Relaxed structures from a DFT study of interstitial Cu in Sb2Te3 (R-3m)

They can include metastable forms and reference structures, such as a clean host or a free molecule. Learned potentials proposed many of the starting structures, and made any amorphous part.

A periodic cell (CuSb20Te30, charge +1), relaxed in r2SCAN+rVV10:
51
Lattice="10.7161 -3.7122 0 -4.2864 2.4748 -10.3073 0 14.8487 0" pbc="T T T"
Te 0 9.918 -10.282
Te 2.145 13.631 -10.299
Sb 6.449 8.684 -8.454
Sb 6.436 1.21 -8.355
Sb 0.01 4.974 -8.352
Sb 0.006 12.432 -8.358
Sb -2.126 16.109 -8.375
Sb 2.154 1.256 -8.322
Sb 4.305 4.944 -8.341
Sb -2.177 8.636 -8.308
Sb 2.139 8.715 -8.315
Sb 4.287 12.38 -8.337
Te -2.154 3.726 -6.657
Te 2.137 3.743 -6.653
Te -0.022 14.894 -6.652
Te 4.278 0.018 -6.643
Te 6.407 3.707 -6.642
Te -0.027 7.461 -6.633
Te 4.358 7.486 -6.614
Te 6.426 11.13 -6.646
Te -2.232 11.224 -6.62
Te 2.108 11.186 -6.632
Cu 6.432 8.679 -5.162
Te 6.453 -1.189 -3.677
Te 0.005 2.48 -3.673
Te 4.302 2.502 -3.666
Te 8.586 2.488 -3.688
Te 2.168 6.175 -3.676
Te 6.435 6.225 -3.687
Te 0.038 9.891 -3.699
Te 4.376 9.85 -3.711
Te 8.507 9.886 -3.718
Te 2.175 13.615 -3.686
Sb 8.551 -2.422 -1.976
Sb 2.136 1.254 -1.974
Sb 6.424 1.307 -1.962
Sb -0.009 4.96 -2.014
Sb 8.577 4.977 -1.996
Sb 2.134 8.639 -1.976
Sb 0 12.366 -2.012
Sb 4.324 12.436 -2.013
Sb 4.27 4.962 -1.944
Sb 6.411 8.674 -1.883
Te -0.006 0.006 -0.017
Te 4.288 0.013 -0.019
Te 8.576 0.02 -0.008
Te 2.143 3.738 0.001
Te 6.441 3.748 0
Te 0 7.427 -0.037
Te 8.575 7.443 -0.01
Te 2.14 11.157 -0.041

A periodic cell (CuSb20Te30, charge +1), relaxed in r2SCAN+rVV10:
51
Lattice="10.7161 -3.7122 0 -4.2864 2.4748 -10.3073 0 14.8487 0" pbc="T T T"
Te -0.01 2.469 -10.297
Te 2.116 6.176 -10.292
Te 4.322 9.96 -10.301
Sb 4.245 4.988 -8.451
Sb 2.232 8.717 -8.467
Sb -2.149 15.966 -8.454
Sb 6.421 1.232 -8.354
Sb -2.13 8.698 -8.388
Sb 2.123 1.233 -8.327
Sb 0.008 4.939 -8.292
Sb 6.443 8.646 -8.317
Sb 0.033 12.357 -8.337
Sb 4.299 12.417 -8.298
Te 6.421 3.739 -6.652
Te 4.263 7.437 -6.681
Te 2.154 11.142 -6.651
Te -0.037 14.85 -6.66
Te 4.267 0.047 -6.619
Te -2.211 3.637 -6.617
Te 2.141 3.733 -6.643
Te 0.015 7.498 -6.646
Te -2.147 11.148 -6.642
Te 6.427 11.156 -6.645
Cu -2.108 6.135 -6.034
Te 6.444 -1.247 -3.675
Te 0.016 2.457 -3.676
Te 4.302 2.46 -3.688
Te 2.162 6.148 -3.702
Te 6.464 6.2 -3.678
Te 0.026 9.89 -3.694
Te 4.318 9.885 -3.705
Te 8.602 9.885 -3.702
Te 2.185 13.601 -3.699
Te 8.572 2.481 -3.499
Sb 8.572 -2.473 -1.986
Sb 2.126 1.248 -1.987
Sb 4.274 4.964 -2.008
Sb 2.162 8.642 -2.045
Sb 6.442 8.694 -1.994
Sb 0.04 12.412 -2.031
Sb 4.301 12.367 -1.972
Sb 6.355 1.207 -1.949
Sb 0.046 4.908 -1.902
Sb 8.579 5.059 -1.947
Te 8.576 -0.017 -0.009
Te 2.171 3.707 -0.011
Te 0.018 7.435 -0.007
Te 4.293 7.427 -0.02
Te 2.149 11.101 -0.022
Te 6.431 11.143 -0.001
Te 0 14.848 -0.019

A periodic cell (CuSb20Te30, charge +1), relaxed in r2SCAN+rVV10:
51
Lattice="10.7161 -3.7122 0 -4.2864 2.4748 -10.3073 0 14.8487 0" pbc="T T T"
Te 0.008 2.49 -10.291
Te 4.293 2.534 -10.268
Te -2.146 6.162 -10.294
Te 2.154 6.202 -10.279
Te 6.428 6.194 -10.271
Te 4.275 9.919 -10.278
Te -2.156 13.649 -10.302
Te 6.428 13.607 -10.299
Te 2.149 13.652 -10.302
Sb 6.396 8.737 -8.394
Sb 0.046 12.424 -8.365
Sb 6.41 1.19 -8.342
Sb 2.149 1.263 -8.313
Sb 0.001 4.935 -8.295
Sb -2.131 8.581 -8.301
Sb 2.194 8.666 -8.276
Sb 4.292 12.383 -8.308
Sb -2.13 16.102 -8.304
Sb 4.304 4.989 -8.215
Te -2.14 11.179 -6.749
Te 4.267 0.028 -6.615
Te -2.168 3.738 -6.617
Te 2.131 3.743 -6.578
Te 6.428 3.713 -6.609
Te -0.012 7.422 -6.592
Te 4.284 7.492 -6.574
Te 2.12 11.183 -6.611
Te 6.413 11.185 -6.62
Te -0.01 14.876 -6.629
Cu 8.728 7.538 -4.167
Te 6.497 6.183 -3.655
Te 0.054 9.748 -3.722
Te 8.568 10.04 -3.716
Te 2.161 13.594 -3.7
Te 6.469 -1.219 -3.632
Te 0.015 2.482 -3.633
Te 4.287 2.484 -3.642
Te 8.587 2.477 -3.638
Te 2.189 6.191 -3.616
Te 4.292 9.901 -3.644
Sb -0.032 12.314 -2.11
Sb 2.128 1.209 -1.966
Sb 6.404 1.267 -1.965
Sb 0.012 4.984 -1.975
Sb 6.42 8.716 -1.992
Sb 4.299 12.404 -1.967
Sb 4.259 4.911 -1.866
Sb 8.576 4.915 -1.88
Sb 8.595 -2.326 -1.814
Sb 2.226 8.626 -1.811
Te 4.328 7.449 -0.005

A periodic cell (CuSb38Te57, charge +1), relaxed in r2SCAN+rVV10:
96
Lattice="-4.2864 9.8991 -10.3073 -15.0026 3.7122 0 -4.2864 12.3739 10.3073" pbc="T T T"
Te -4.292 9.898 -10.306
Sb -17.155 12.38 -8.332
Sb -12.872 12.36 -8.326
Sb -8.574 12.377 -8.299
Te -4.285 7.422 -6.616
Te -15.01 11.136 -6.627
Te -10.724 11.137 -6.613
Te -6.421 11.14 -6.616
Te -12.863 14.837 -6.623
Te -8.584 14.848 -6.631
Te -17.139 14.851 -6.633
Te -10.726 6.183 -3.693
Te -6.426 6.186 -3.697
Te -17.14 9.902 -3.682
Te -12.86 9.904 -3.692
Te -8.57 9.899 -3.705
Te -4.277 9.895 -3.692
Te -15 13.618 -3.679
Te -10.711 13.623 -3.687
Te -6.425 13.617 -3.696
Te -17.143 17.321 -3.692
Te -8.565 17.317 -3.683
Te -12.854 17.367 -3.676
Sb -8.573 4.941 -2.014
Sb -12.872 4.951 -1.977
Sb -4.278 4.965 -1.981
Sb -14.995 8.661 -1.978
Sb -10.722 8.661 -2.01
Sb -6.427 8.659 -2.009
Sb -17.151 12.369 -1.977
Sb -12.863 12.39 -2.009
Sb -8.57 12.381 -2.008
Sb -19.282 16.093 -2.01
Sb -15.018 16.098 -1.971
Sb -10.68 16.097 -1.96
Sb -6.423 16.09 -1.978
Sb -17.146 19.788 -1.976
Sb -8.563 19.781 -1.976
Sb -12.855 19.801 -1.846
Te -10.716 3.718 0.008
Te -6.431 3.708 -0.003
Te -2.144 3.705 -0.013
Te -12.854 7.429 -0.005
Te -8.572 7.414 -0.016
Te -4.291 7.431 -0.003
Te -14.998 11.134 0.01
Te -10.722 11.142 -0.014
Te -6.423 11.142 -0.015
Te -12.859 14.847 0.012
Te -8.571 14.847 -0.011
Te -17.147 14.851 0.005
Te -19.283 18.561 -0.004
Te -15.011 18.555 0.012
Te -10.713 18.556 0.013
Te -21.44 22.279 -0.014
Te -17.145 22.268 0.001
Te -12.86 22.279 0.011
Sb -8.577 9.894 1.838
Sb -14.994 6.189 1.973
Sb -10.7 6.161 1.967
Sb -6.455 6.159 1.967
Sb -17.151 9.908 1.976
Sb -12.87 9.919 1.972
Sb -4.284 9.913 1.971
Sb -15.005 13.611 1.982
Sb -10.75 13.601 1.963
Sb -6.413 13.599 1.973
Sb -17.151 17.319 2.011
Sb -12.863 17.318 2.004
Sb -8.571 17.308 2.005
Sb -19.282 21.043 1.972
Sb -15.01 21.039 2.005
Sb -10.709 21.038 2.008
Te -15 8.672 3.674
Te -10.662 8.69 3.688
Te -6.476 8.677 3.679
Te -8.576 12.327 3.675
Te -17.158 12.373 3.68
Te -12.865 12.378 3.685
Te -19.291 16.087 3.691
Te -15.007 16.083 3.698
Te -10.72 16.076 3.685
Te -6.43 16.082 3.674
Te -17.158 19.807 3.691
Te -12.864 19.801 3.699
Cu -8.566 9.885 5.136
Te -14.991 11.138 6.623
Te -10.662 11.114 6.619
Te -6.487 11.103 6.614
Te -17.15 14.843 6.629
Te -12.847 14.845 6.625
Te -8.569 14.86 6.622
Te -19.297 18.561 6.627
Sb -14.999 13.604 8.325
Sb -10.689 13.632 8.335
Sb -6.447 13.637 8.335

A periodic cell (CuSb38Te57, charge +1), relaxed in r2SCAN+rVV10:
96
Lattice="-4.2864 9.8991 -10.3073 -15.0026 3.7122 0 -4.2864 12.3739 10.3073" pbc="T T T"
Sb -17.148 12.402 -8.362
Sb -12.796 12.398 -8.438
Sb -8.559 12.385 -8.307
Te -4.309 7.439 -6.632
Te -6.432 11.128 -6.646
Te -14.98 11.161 -6.625
Te -10.723 11.152 -6.643
Te -12.841 14.833 -6.639
Te -17.143 14.852 -6.63
Te -8.567 14.856 -6.614
Cu -17.135 9.852 -6.029
Te -10.71 6.189 -3.7
Te -6.419 6.165 -3.704
Te -12.849 9.896 -3.673
Te -8.563 9.893 -3.701
Te -4.274 9.905 -3.683
Te -14.998 13.625 -3.672
Te -10.712 13.608 -3.692
Te -6.427 13.612 -3.695
Te -17.139 17.324 -3.69
Te -12.85 17.324 -3.692
Te -8.567 17.322 -3.69
Te -17.121 9.918 -3.508
Sb -12.852 4.947 -2.008
Sb -8.58 4.955 -2.007
Sb -6.42 8.624 -2.021
Sb -10.697 8.664 -1.98
Sb -12.852 12.378 -1.975
Sb -8.572 12.363 -2.011
Sb -19.289 16.097 -2.005
Sb -14.982 16.102 -1.972
Sb -10.714 16.081 -2.003
Sb -6.427 16.093 -1.985
Sb -17.141 19.791 -2.001
Sb -12.861 19.796 -1.995
Sb -8.572 19.796 -1.988
Sb -4.298 4.928 -1.949
Sb -14.912 8.629 -1.902
Sb -17.132 12.479 -1.907
Te -14.993 3.717 -0.009
Te -10.717 3.715 -0.008
Te -6.434 3.707 0.001
Te -2.14 3.708 -0.001
Te -12.826 7.411 0.004
Te -8.561 7.408 -0.01
Te -4.287 7.42 -0.005
Te -14.992 11.144 0.013
Te -10.71 11.13 -0.006
Te -6.426 11.102 -0.009
Te -12.857 14.849 -0.004
Te -8.578 14.843 -0.011
Te -17.14 14.884 0.014
Te -10.719 18.549 -0.002
Te -19.277 18.566 -0.003
Te -15.005 18.57 0.002
Te -21.434 22.275 -0.012
Te -17.156 22.268 -0.007
Te -12.88 22.282 0.001
Sb -6.43 13.497 1.84
Sb -8.604 17.295 1.946
Sb -10.789 21.069 1.863
Sb -15 6.188 1.987
Sb -10.682 6.171 2.001
Sb -6.414 6.204 1.988
Sb -17.138 9.895 1.983
Sb -12.857 9.895 1.983
Sb -8.589 9.869 1.982
Sb -4.267 9.88 1.995
Sb -14.995 13.617 1.99
Sb -10.719 13.594 1.978
Sb -17.15 17.345 2.015
Sb -12.878 17.327 1.981
Sb -19.291 21.021 1.959
Sb -15.017 21.04 1.984
Te -8.56 12.354 3.645
Te -15.001 8.663 3.685
Te -10.716 8.652 3.692
Te -6.423 8.659 3.688
Te -17.136 12.369 3.69
Te -12.858 12.368 3.685
Te -6.444 16.022 3.673
Te -19.309 16.076 3.661
Te -15.005 16.093 3.698
Te -10.723 16.078 3.669
Te -17.158 19.809 3.696
Te -12.859 19.818 3.658
Te -15.001 11.136 6.616
Te -10.709 11.132 6.611
Te -6.428 11.133 6.616
Te -17.149 14.845 6.611
Te -12.862 14.844 6.602
Te -8.572 14.842 6.618
Te -19.282 18.566 6.625
Sb -15.015 13.605 8.319
Sb -10.737 13.615 8.282
Sb -6.421 13.617 8.305

A periodic cell (CuSb38Te57, charge +1), relaxed in r2SCAN+rVV10:
96
Lattice="-4.2864 9.8991 -10.3073 -15.0026 3.7122 0 -4.2864 12.3739 10.3073" pbc="T T T"
Sb -17.174 12.266 -8.409
Sb -12.871 12.399 -8.305
Sb -8.59 12.355 -8.347
Te -17.192 14.816 -6.807
Te -4.286 7.406 -6.672
Te -15.01 11.125 -6.668
Te -10.719 11.124 -6.655
Te -6.433 11.134 -6.672
Te -8.569 14.838 -6.654
Te -12.847 14.854 -6.655
Cu -17.029 14.901 -4.274
Te -10.705 6.177 -3.646
Te -6.433 6.202 -3.619
Te -17.14 9.907 -3.632
Te -12.832 9.916 -3.602
Te -8.559 9.893 -3.625
Te -4.271 9.908 -3.641
Te -14.944 13.573 -3.621
Te -10.695 13.594 -3.599
Te -6.4 13.615 -3.642
Te -12.838 17.336 -3.628
Te -8.563 17.322 -3.645
Te -17.149 17.383 -3.631
Sb -12.841 4.966 -1.961
Sb -4.293 4.986 -1.972
Sb -14.972 8.675 -1.966
Sb -10.688 8.65 -1.974
Sb -8.527 12.386 -1.962
Sb -14.947 16.118 -1.965
Sb -10.671 16.085 -1.952
Sb -6.393 16.087 -1.984
Sb -12.844 19.827 -1.951
Sb -8.559 19.803 -1.958
Sb -8.558 4.944 -1.941
Sb -6.455 8.658 -1.86
Sb -17.113 12.366 -1.931
Sb -19.266 16.109 -1.916
Sb -12.732 12.335 -1.79
Sb -17.117 19.914 -1.806
Te -10.714 3.721 0.011
Te -6.429 3.723 0.012
Te -2.166 3.727 0.003
Te -12.85 7.425 0.008
Te -8.553 7.427 0.01
Te -4.275 7.434 -0.002
Te -14.998 11.133 0.011
Te -10.671 11.116 0.008
Te -6.405 11.136 0.002
Te -8.563 14.841 0.002
Te -17.132 14.852 0.019
Te -12.852 14.859 0.004
Te -19.283 18.556 0.004
Te -14.994 18.556 0.002
Te -10.71 18.56 0.01
Te -21.424 22.239 -0.004
Te -17.148 22.301 -0.001
Te -12.859 22.278 0.006
Sb -15.105 6.207 1.882
Sb -10.734 6.186 1.929
Sb -4.262 9.907 1.944
Sb -8.6 17.307 1.941
Sb -6.432 6.162 1.968
Sb -17.163 9.887 1.986
Sb -12.877 9.884 1.991
Sb -8.539 9.862 2.04
Sb -15.006 13.598 1.97
Sb -10.719 13.606 1.966
Sb -6.443 13.607 1.984
Sb -17.155 17.311 1.973
Sb -12.87 17.319 1.987
Sb -19.299 21.013 1.984
Sb -15.021 21.028 1.974
Sb -10.732 21.017 1.955
Te -15.007 8.658 3.644
Te -17.134 12.375 3.648
Te -19.282 16.084 3.649
Te -10.718 16.083 3.646
Te -6.427 16.08 3.647
Te -12.869 19.796 3.647
Te -6.399 8.649 3.661
Te -10.709 8.662 3.651
Te -12.847 12.372 3.653
Te -8.569 12.373 3.661
Te -14.998 16.081 3.654
Te -17.137 19.797 3.658
Te -6.422 11.144 6.672
Te -14.976 11.156 6.692
Te -10.72 11.161 6.699
Te -17.154 14.861 6.658
Te -12.858 14.86 6.665
Te -8.565 14.867 6.66
Te -19.287 18.567 6.669
Sb -15.001 13.642 8.328
Sb -10.674 13.641 8.336
Sb -6.41 13.624 8.353
Te -4.293 12.372 10.304

A periodic cell (CuSb38Te57, charge +1), relaxed in r2SCAN+rVV10:
96
Lattice="-4.2864 9.8991 -10.3073 -15.0026 3.7122 0 -4.2864 12.3739 10.3073" pbc="T T T"
Sb -17.156 12.275 -8.392
Sb -12.862 12.41 -8.281
Sb -8.581 12.365 -8.319
Te -17.166 14.833 -6.803
Te -4.287 7.415 -6.629
Te -15.009 11.135 -6.619
Te -10.722 11.138 -6.605
Te -6.434 11.139 -6.629
Te -8.573 14.842 -6.605
Te -12.861 14.864 -6.608
Cu -17.056 14.883 -4.285
Te -10.708 6.175 -3.69
Te -6.436 6.203 -3.668
Te -17.137 9.903 -3.679
Te -12.841 9.906 -3.651
Te -8.551 9.885 -3.668
Te -4.283 9.899 -3.673
Te -14.945 13.571 -3.671
Te -6.403 13.606 -3.687
Te -12.84 17.326 -3.676
Te -8.561 17.319 -3.692
Te -17.143 17.376 -3.672
Te -10.703 13.589 -3.648
Sb -8.57 4.933 -1.977
Sb -12.854 4.956 -1.985
Sb -4.309 4.974 -2.006
Sb -10.709 8.644 -2.005
Sb -14.991 8.665 -1.995
Sb -8.541 12.375 -1.991
Sb -14.96 16.107 -1.974
Sb -10.685 16.077 -1.978
Sb -6.409 16.073 -2.012
Sb -12.849 19.815 -1.98
Sb -8.573 19.795 -1.987
Sb -6.462 8.649 -1.879
Sb -17.121 12.354 -1.948
Sb -19.282 16.105 -1.934
Sb -12.75 12.325 -1.817
Sb -17.127 19.903 -1.831
Te -10.711 3.714 0.003
Te -6.429 3.725 0.013
Te -2.171 3.728 -0.001
Te -12.853 7.43 -0.001
Te -8.553 7.429 0.002
Te -4.275 7.426 0.007
Te -14.998 11.129 0.019
Te -10.674 11.121 0.007
Te -6.411 11.139 0.012
Te -17.132 14.85 0.02
Te -8.561 14.841 0.001
Te -12.846 14.855 0.013
Te -19.286 18.562 0.012
Te -14.985 18.561 0.007
Te -10.712 18.558 0.01
Te -21.428 22.241 -0.01
Te -17.143 22.304 0.005
Te -12.858 22.278 0.002
Sb -15.091 6.219 1.898
Sb -10.701 6.204 1.935
Sb -6.415 6.171 2.001
Sb -17.148 9.897 2.018
Sb -12.859 9.892 2.012
Sb -4.256 9.91 1.98
Sb -14.994 13.608 2.002
Sb -10.705 13.613 1.995
Sb -6.428 13.616 2.014
Sb -17.138 17.321 1.998
Sb -12.852 17.327 2.021
Sb -8.585 17.314 1.97
Sb -19.288 21.031 2.013
Sb -15.003 21.045 2.007
Sb -10.717 21.03 1.976
Sb -8.529 9.877 2.066
Te -15.002 8.656 3.685
Te -10.71 8.658 3.7
Te -6.407 8.657 3.716
Te -17.137 12.379 3.701
Te -12.848 12.373 3.697
Te -8.569 12.377 3.709
Te -19.281 16.087 3.694
Te -15.001 16.086 3.701
Te -10.714 16.083 3.694
Te -6.431 16.087 3.694
Te -17.143 19.804 3.701
Te -12.857 19.805 3.694
Te -14.972 11.142 6.645
Te -6.42 11.143 6.625
Te -17.149 14.856 6.616
Te -12.855 14.851 6.617
Te -8.566 14.862 6.615
Te -19.281 18.562 6.62
Te -10.717 11.152 6.66
Sb -15.009 13.627 8.3
Sb -10.691 13.635 8.316
Sb -6.422 13.618 8.323
Te -4.292 12.369 10.297

A periodic cell (CuSb20Te30, charge +1), relaxed in r2SCAN+rVV10:
51
Lattice="10.7161 -3.7122 0 -4.2864 2.4748 -10.3073 0 14.8487 0" pbc="T T T"
Sb 4.254 5.031 -8.458
Sb 6.456 1.098 -8.412
Sb 2.135 8.637 -8.378
Sb -2.143 8.671 -8.402
Sb 4.299 12.316 -8.397
Sb 0.023 12.353 -8.374
Sb -2.099 16.053 -8.4
Sb 2.174 1.275 -8.262
Sb 0.053 4.932 -8.299
Sb 6.467 8.664 -8.339
Te 6.385 3.678 -6.766
Te 4.303 -0.025 -6.663
Te -2.133 3.656 -6.671
Te -0.027 7.448 -6.653
Te 4.265 7.445 -6.681
Te -2.143 11.135 -6.671
Te 2.143 11.12 -6.687
Te 6.434 11.138 -6.684
Te 0.005 14.836 -6.654
Te 2.155 3.773 -6.616
Cu 7.344 4.18 -4.465
Te 8.684 2.177 -3.824
Te 6.464 -1.274 -3.694
Te 4.35 2.439 -3.729
Te 0.071 2.478 -3.678
Te 2.163 6.16 -3.705
Te 6.354 6.348 -3.733
Te 0.026 9.875 -3.743
Te 4.344 9.901 -3.677
Te 8.598 9.9 -3.677
Te 2.168 13.59 -3.71
Sb 8.557 4.948 -2.127
Sb 4.279 4.97 -2.051
Sb 8.626 -2.441 -2.022
Sb 2.196 1.217 -2.024
Sb 6.466 1.196 -2.018
Sb 2.178 8.677 -2.03
Sb 0.002 12.345 -2.02
Sb 4.273 12.4 -1.996
Sb 0.12 4.916 -1.837
Sb 6.466 8.833 -1.837
Te 4.287 7.417 -0.057
Te 8.589 7.396 -0.057
Te 4.324 -0.007 -0.029
Te 8.595 -0.018 -0.019
Te 2.185 3.701 -0.042
Te 6.436 3.709 -0.05
Te 0.007 7.444 -0.041
Te 2.161 11.112 -0.047
Te 6.455 11.183 -0.009
Te 0.031 14.797 -0.039

A periodic cell (CuSb38Te57, charge +1), relaxed in r2SCAN+rVV10:
96
Lattice="-4.2864 9.8991 -10.3073 -15.0026 3.7122 0 -4.2864 12.3739 10.3073" pbc="T T T"
Sb -17.136 12.382 -8.32
Sb -12.88 12.393 -8.305
Sb -8.587 12.379 -8.293
Te -4.3 7.449 -6.594
Te -15.018 11.147 -6.601
Te -6.437 11.14 -6.602
Te -10.751 11.156 -6.621
Te -17.129 14.853 -6.596
Te -12.868 14.864 -6.607
Te -8.586 14.859 -6.606
Cu -7.733 7.899 -4.434
Te -6.372 5.954 -3.721
Te -10.702 6.196 -3.68
Te -12.867 9.904 -3.684
Te -4.294 9.914 -3.685
Te -8.705 10.059 -3.693
Te -15.006 13.615 -3.682
Te -17.15 17.335 -3.676
Te -12.873 17.339 -3.681
Te -8.583 17.344 -3.676
Te -17.145 9.887 -3.642
Te -10.701 13.639 -3.645
Te -6.441 13.649 -3.638
Sb -8.57 4.919 -1.966
Sb -12.846 4.975 -1.985
Sb -14.984 8.67 -1.979
Sb -6.452 8.69 -2.04
Sb -17.139 12.38 -1.968
Sb -12.856 12.369 -2
Sb -19.291 16.113 -1.966
Sb -15.018 16.094 -1.977
Sb -10.74 16.127 -1.992
Sb -6.412 16.133 -1.982
Sb -17.145 19.809 -1.974
Sb -12.864 19.81 -1.969
Sb -8.579 19.809 -1.962
Sb -10.736 8.675 -1.946
Sb -4.16 4.912 -1.805
Sb -8.553 12.543 -1.802
Te -14.988 3.732 0.013
Te -10.734 3.715 0.006
Te -6.436 3.708 0.024
Te -2.12 3.699 0.021
Te -12.865 7.423 0.01
Te -8.576 7.423 -0.005
Te -4.297 7.442 0.009
Te -15.013 11.137 0.004
Te -10.73 11.132 0.01
Te -6.424 11.131 0.002
Te -12.868 14.828 0.006
Te -17.153 14.855 0.012
Te -8.577 14.889 0.018
Te -19.295 18.572 0.011
Te -15.013 18.566 0.004
Te -10.718 18.57 0.015
Te -21.45 22.286 0.03
Te -17.18 22.289 0.015
Te -12.864 22.286 0.008
Sb -12.863 17.223 1.932
Sb -15.104 21.095 1.919
Sb -10.702 21.073 1.93
Sb -10.697 6.205 1.974
Sb -6.435 6.189 1.995
Sb -17.162 9.908 1.992
Sb -12.871 9.9 2.001
Sb -8.581 9.893 1.986
Sb -4.289 9.906 2.02
Sb -15.022 13.602 1.985
Sb -10.724 13.592 1.999
Sb -6.435 13.612 2.007
Sb -17.152 17.328 1.984
Sb -19.315 21.042 2.005
Sb -14.965 6.176 2.061
Sb -8.58 17.381 2.058
Te -12.892 19.789 3.549
Te -15.012 8.669 3.711
Te -10.72 8.665 3.689
Te -6.442 8.667 3.699
Te -17.16 12.371 3.699
Te -12.87 12.369 3.692
Te -8.581 12.368 3.694
Te -10.728 16.049 3.69
Te -19.299 16.091 3.7
Te -15.009 16.074 3.682
Te -6.444 16.085 3.716
Te -17.166 19.812 3.686
Te -10.716 11.139 6.63
Te -6.428 11.132 6.628
Te -15.005 11.152 6.62
Te -12.874 14.827 6.637
Te -17.154 14.859 6.622
Te -19.284 18.565 6.622
Te -8.555 14.851 6.669
Sb -15.039 13.635 8.315
Sb -10.708 13.616 8.327
Sb -6.416 13.593 8.321

A periodic cell (CuSb20Te30, charge +1), relaxed in HSE06:
51
Lattice="10.7161 -3.7122 0 -4.2864 2.4748 -10.3073 0 14.8487 0" pbc="T T T"
Te -0.015 2.467 -10.298
Te 2.122 6.176 -10.287
Te 4.316 9.952 -10.301
Sb 4.231 4.994 -8.466
Sb 2.247 8.726 -8.478
Sb -2.146 15.947 -8.469
Sb 6.421 1.228 -8.358
Sb -2.128 8.697 -8.391
Sb 2.126 1.23 -8.334
Sb 0.015 4.933 -8.299
Sb 6.446 8.641 -8.32
Sb 0.034 12.358 -8.345
Sb 4.303 12.411 -8.303
Te -2.195 3.637 -6.669
Te 2.136 3.729 -6.677
Te 6.414 3.742 -6.69
Te 4.272 7.436 -6.714
Te 0.024 7.488 -6.677
Te -2.146 11.146 -6.673
Te 2.151 11.15 -6.681
Te 6.428 11.144 -6.674
Te -0.029 14.843 -6.689
Te 4.268 0.033 -6.649
Cu -2.108 6.141 -6.023
Te 4.301 2.464 -3.651
Te 2.164 6.154 -3.667
Te 6.467 6.2 -3.656
Te 0.017 9.895 -3.658
Te 4.313 9.891 -3.668
Te 8.594 9.893 -3.666
Te 2.178 13.605 -3.67
Te 6.439 -1.249 -3.647
Te 0.016 2.463 -3.646
Te 8.575 2.481 -3.461
Sb 8.571 -2.466 -1.979
Sb 2.122 1.251 -1.978
Sb 4.272 4.972 -2.004
Sb 2.157 8.643 -2.04
Sb 6.438 8.694 -1.988
Sb 0.04 12.422 -2.025
Sb 4.3 12.375 -1.963
Sb 6.354 1.203 -1.944
Sb 0.046 4.902 -1.885
Sb 8.574 5.059 -1.942
Te 8.579 -0.012 -0.009
Te 2.168 3.706 -0.011
Te 0.016 7.43 -0.005
Te 4.294 7.426 -0.018
Te 2.145 11.108 -0.022
Te 6.432 11.144 -0.005
Te 0.001 14.848 -0.018

A periodic cell (CuSb20Te30, net moment 1 μB), relaxed in HSE06:
51
Lattice="10.7161 -3.7122 0 -4.2864 2.4748 -10.3073 0 14.8487 0" pbc="T T T"
Te -2.139 6.213 -10.305
Te 0.001 9.912 -10.287
Te 2.139 13.637 -10.297
Sb 6.452 8.678 -8.458
Sb 6.437 1.207 -8.367
Sb 4.304 4.928 -8.365
Sb 0.016 4.967 -8.369
Sb 0.018 12.431 -8.37
Sb 4.283 12.384 -8.36
Sb -2.121 16.108 -8.381
Sb 2.16 1.256 -8.325
Sb -2.167 8.632 -8.321
Sb 2.134 8.713 -8.325
Te 4.274 0.02 -6.681
Te -2.154 3.731 -6.694
Te 2.138 3.741 -6.688
Te 6.407 3.697 -6.69
Te -0.027 7.449 -6.68
Te 4.34 7.469 -6.664
Te 6.418 11.141 -6.701
Te -2.219 11.212 -6.666
Te 2.107 11.189 -6.675
Te -0.014 14.886 -6.688
Cu 6.432 8.678 -5.162
Te 0.037 9.886 -3.652
Te 4.364 9.862 -3.665
Te 8.522 9.893 -3.661
Te 6.455 -1.184 -3.633
Te 0.006 2.483 -3.639
Te 4.301 2.493 -3.63
Te 8.588 2.491 -3.645
Te 2.159 6.187 -3.64
Te 6.444 6.217 -3.629
Te 2.172 13.627 -3.646
Sb 8.556 -2.412 -1.957
Sb 2.128 1.259 -1.958
Sb 6.425 1.306 -1.954
Sb -0.014 4.968 -2.004
Sb 8.58 4.976 -1.97
Sb 2.124 8.642 -1.96
Sb 0.011 12.364 -2
Sb 4.312 12.44 -2.007
Sb 4.264 4.964 -1.944
Sb 6.408 8.682 -1.875
Te 4.285 0.011 -0.021
Te 8.574 0.019 -0.009
Te 6.435 3.752 0
Te 0.006 7.435 -0.033
Te 8.574 7.443 -0.011
Te 2.143 11.161 -0.038
Te -0.004 14.848 -0.019

A periodic cell (CuSb20Te30, charge +1), relaxed in DD-RSH-CAM:
51
Lattice="10.7161 -3.7122 0 -4.2864 2.4748 -10.3073 0 14.8487 0" pbc="T T T"
Te -0.019 2.463 -10.297
Te 2.119 6.182 -10.291
Te 4.323 9.962 -10.302
Sb 4.226 4.997 -8.46
Sb 2.25 8.728 -8.471
Sb -2.148 15.945 -8.462
Sb 6.416 1.227 -8.356
Sb -2.129 8.7 -8.387
Sb 2.126 1.232 -8.328
Sb 0.021 4.932 -8.299
Sb 6.445 8.644 -8.314
Sb 0.032 12.361 -8.338
Sb 4.303 12.411 -8.297
Te -2.194 3.616 -6.66
Te 6.389 3.754 -6.676
Te 4.269 7.437 -6.68
Te 0.044 7.501 -6.663
Te -0.03 14.846 -6.656
Te 4.264 0.035 -6.616
Te 2.137 3.729 -6.643
Te -2.147 11.148 -6.639
Te 2.15 11.149 -6.649
Te 6.427 11.146 -6.641
Cu -2.109 6.142 -6.02
Te 6.439 -1.252 -3.677
Te 0.017 2.463 -3.677
Te 4.304 2.462 -3.683
Te 2.164 6.152 -3.699
Te 6.468 6.2 -3.686
Te 0.016 9.894 -3.69
Te 4.316 9.89 -3.702
Te 8.596 9.891 -3.699
Te 2.181 13.604 -3.703
Te 8.579 2.483 -3.444
Sb 8.571 -2.468 -1.987
Sb 2.124 1.248 -1.986
Sb 4.273 4.97 -2.012
Sb 2.157 8.643 -2.048
Sb 6.439 8.692 -1.994
Sb 0.041 12.418 -2.033
Sb 4.297 12.372 -1.971
Sb 6.35 1.2 -1.942
Sb 0.054 4.899 -1.885
Sb 8.573 5.066 -1.937
Te 8.575 -0.012 -0.009
Te 2.175 3.702 -0.006
Te 0.015 7.432 -0.005
Te 4.296 7.427 -0.019
Te 2.146 11.101 -0.025
Te 6.433 11.143 -0.005
Te 0.001 14.846 -0.019
